Relaxed structures: CoPtNi

In CoPtNi, every Ni atom was replaced by Fe or Cu. Each began in the structure of CoPtNi, and the atoms and the lattice relaxed within its symmetry.

CoPtNi (I4mm), spin-polarized, relaxed in r2SCAN (VASP):
{"group": "I4mm", "cell": {"a": 2.646, "c": 10.662}, "sites": [["Co", "2a", 0, 0, 0.6737], ["Ni", "2a", 0, 0, 0.3254], ["Pt", "2a", 0, 0, 0.0009]]}
